Relaxed structures: HfO2

In HfO2, every O atom was replaced by S or Se. Each began in the structure of HfO2, and the atoms and the lattice relaxed within its symmetry.

HfS2 (P42/nmc), unstable to distortion according to a learned potential, relaxed in LDA (VASP):
{"group": "P4_2/nmc", "origin": 2, "cell": {"a": 4.3, "c": 6.253}, "sites": [["Hf", "2b", 0.25, 0.75, 0.75], ["S", "4d", 0.25, 0.25, 0.4528]]}

HfSe2 (P42/nmc), unstable to distortion according to a learned potential, relaxed in LDA (VASP):
{"group": "P4_2/nmc", "origin": 2, "cell": {"a": 4.519, "c": 6.583}, "sites": [["Hf", "2b", 0.25, 0.75, 0.75], ["Se", "4d", 0.25, 0.25, 0.4542]]}
